Computed properties of HfZrTi2Ge4 (Pmm2)

This crystal was built from ZrTiGe2 (Pmm2; itself made from TiSi by substitution) by making a 1 + 1 superlattice of Zr and Hf (100) planes (on the ordered crystal's own axes).

How was it computed?
PBEsol: plane-wave DFT (GPAW), gave the structure

Computing times, on virtual CPUs of a shared server
Method | k-points | One run
PBEsol (GPAW) | 9×8×5 | 3.7 min on 2 CPUs
TPSS (VASP) | 9×8×5 | not given
One run is the wall time to compute the 8-atom cell from scratch, at fixed geometry with those k-points, plus any analysis of its bands, orbitals and charges, which differs between methods.

The density of states is a broadened average over interpolated bands, and can be 20% or more from the value at the Fermi level itself. The k-mesh alone can make changes of about 3% in the density of states, so its trend here is hardly resolved.

Where are the atoms?
Orthorhombic, Pmm2 (No. 25), with a = 3.802 Å, b = 7.584 Å, c = 4.729 Å
Ti 1b (0, 1/2, 0.927), 1a (0, 0, 0.972)
Ge 2g (0, 0.251, 0.448), 2h (1/2, 0.251, 0.950)
Hf 1d (1/2, 1/2, 0.426)
Zr 1c (1/2, 0, 0.474)

What does the calculation predict?
Formation energy (eV/atom): PBEsol gives −0.559
Volume per atom (Å³): PBEsol gives 17.05
Density of states within 0.4 eV of E_F (states/eV per atom): PBEsol gives 0.54

It has no band gap in PBEsol. The machine-learned potential SevenNet-0 has no result, as it relaxes the crystal to another structure.